Relaxed structures: Ti2Ga

Films of Ti2Ga with (10-10) faces were cut to different thicknesses. Each has the bulk's composition, and bare surfaces. The in-plane lattice was held at the bulk's, and all atoms relaxed.

The (10-10) surface of Ti2Ga (P63/mmc), 3.9 Å film, relaxed in PBEsol (GPAW):
6
Lattice="4.4789 0 0 0 5.3947 0 0 0 15.586" pbc="T T F"
Ga 0 1.349 6.536
Ti 0 4.046 6.514
Ti 2.239 0 7.793
Ti 2.239 2.697 7.793
Ti 0 1.349 9.072
Ga 0 4.046 9.05

The (10-10) surface of Ti2Ga (P63/mmc), 7.8 Å film, relaxed in PBEsol (GPAW):
12
Lattice="4.4789 0 0 0 5.3947 0 0 0 19.465" pbc="T T F"
Ga 0 1.349 6.514
Ti 0 4.046 6.497
Ti 2.239 2.746 7.781
Ti 2.239 5.346 7.781
Ti 0 1.349 9.067
Ga 0 4.046 9.074
Ga 2.239 1.349 10.391
Ti 2.239 4.046 10.398
Ti 0 0.049 11.684
Ti 0 2.649 11.684
Ti 2.239 1.349 12.968
Ga 2.239 4.046 12.951

The (10-10) surface of Ti2Ga (P63/mmc), 11.6 Å film, relaxed in PBEsol (GPAW):
18
Lattice="4.4789 0 0 0 5.3947 0 0 0 23.344" pbc="T T F"
Ga 0 1.349 6.513
Ti 0 4.046 6.479
Ti 2.239 2.742 7.777
Ti 2.239 5.35 7.777
Ti 0 1.349 9.068
Ga 0 4.046 9.066
Ga 2.239 1.349 10.381
Ti 2.239 4.046 10.382
Ti 0 0 11.672
Ti 0 2.697 11.672
Ti 2.239 1.349 12.962
Ga 2.239 4.046 12.963
Ga 0 1.349 14.278
Ti 0 4.046 14.276
Ti 2.239 0.045 15.567
Ti 2.239 2.653 15.567
Ga 0 4.046 16.831
Ti 0 1.349 16.865

The (10-10) surface of Ti2Ga (P63/mmc), 15.5 Å film, relaxed in PBEsol (GPAW):
24
Lattice="4.4789 0 0 0 5.3947 0 0 0 27.223" pbc="T T F"
Ga 0 1.349 6.504
Ti 0 4.046 6.473
Ti 2.239 2.745 7.775
Ti 2.239 5.347 7.775
Ti 0 1.349 9.06
Ga 0 4.046 9.06
Ga 2.239 1.349 10.38
Ti 2.239 4.046 10.378
Ti 0 0.01 11.668
Ti 0 2.688 11.668
Ti 2.239 1.349 12.964
Ga 2.239 4.046 12.964
Ga 0 1.349 14.259
Ti 0 4.046 14.259
Ti 2.239 2.707 15.555
Ti 2.239 5.385 15.555
Ti 0 1.349 16.845
Ga 0 4.046 16.843
Ga 2.239 1.349 18.163
Ti 2.239 4.046 18.163
Ti 0 0.047 19.448
Ti 0 2.65 19.448
Ga 2.239 4.046 20.719
Ti 2.239 1.349 20.75
